Relaxed structures: CoAl

In CoAl, every Al atom was replaced by Ti or Ga. Each began in the structure of CoAl, and the atoms and the lattice relaxed within its symmetry.

CoTi (Pm-3m), held on the lattice of CoAl, spin-polarized, relaxed in PBEsol:
{"group": "Pm-3m", "cell": {"a": 2.823}, "sites": [["Co", "1b", 0.5, 0.5, 0.5], ["Ti", "1a", 0, 0, 0]]}
